Ga6N2P3Sb (Pm)

This crystal was built from In6N2P3Sb (Pm; itself made from InP by substitution) by replacing In by Ga.

How was it computed?
Structure relaxed by r2SCAN in the program VASP. Relaxed separately: PBEsol (VASP) and the machine-learned potential MACE-MPA-0.

Computing times, on virtual CPUs of a shared Intel Xeon server
Method | k-points | One run
r2SCAN (VASP) | 6×8×3 | not given
PBEsol (VASP) | 6×8×3 | not given
SCAN (GPAW) | 6×8×3 | 8.4 min on 6 CPUs
OFR2 (VASP) | 6×8×3 | not given
HSE06 (VASP) | 6×8×4 | not given
MACE-MPA-0 | n/a | under 1 s on 1 CPU
One run is the wall time to compute the 12-atom cell from scratch, at fixed geometry with those k-points, plus any analysis of its bands, orbitals and charges, which differs between methods. HSE06 (VASP) takes its exact exchange from every second k-point along each axis.

The formation energy's elemental references include orthorhombic P. Optical values are for the mean permittivity over polarisations, from direct transitions, broadened by 0.1 eV or more, and lack excitons, local fields and phonons. They have a k-mesh of their own (8×12×4), which can leave them a few per cent off. Free electrons have Gaussian fillings of 0.2 eV here, and an assumed damping of 0.1 eV. In tests on known metals, the reflectance of orange or red light was typically 5 points off, but up to 30 in coloured ones such as copper and gold.

Where are the atoms?
data_Ga6N2P3Sb
_symmetry_space_group_name_H-M 'Pm'
_symmetry_Int_Tables_number 6
_cell_length_a 5.222
_cell_length_b 3.667
_cell_length_c 11.308
_cell_angle_alpha 90
_cell_angle_beta 90.27
_cell_angle_gamma 90
loop_
_atom_site_label
_atom_site_fract_x
_atom_site_fract_y
_atom_site_fract_z
N1 0.2491 0.5 0.0261
N2 0.2571 0.5 0.3218
P1 0.7528 0 0.476
P2 0.7518 0 0.1718
P3 0.2577 0.5 0.6589
Ga1 0.0586 0 0.0238
Ga2 0.0565 0 0.3251
Ga3 0.4807 0.5 0.4666
Ga4 0.99 0 0.6457
Ga5 0.416 0.5 0.868
Ga6 0.4725 0.5 0.1728
Sb1 0.7572 0 0.8434

What is known of its stability?
At 0 K, MACE-MPA-0 finds no imaginary vibration in a supercell of 48 atoms.

What does the calculation predict?
Formation energy (eV/atom): r2SCAN gives −0.258, PBEsol gives −0.195, MACE-MPA-0 gives −0.193
Volume per atom (Å³): r2SCAN gives 18.05, PBEsol gives 17.87, MACE-MPA-0 gives 18.64
Reflectance at 589 nm (%): r2SCAN gives 29.0, PBEsol gives 33.8
Refractive index at 589 nm: r2SCAN gives 3.23, PBEsol gives 3.56

It has no band gap in r2SCAN. It has none in HSE06 either.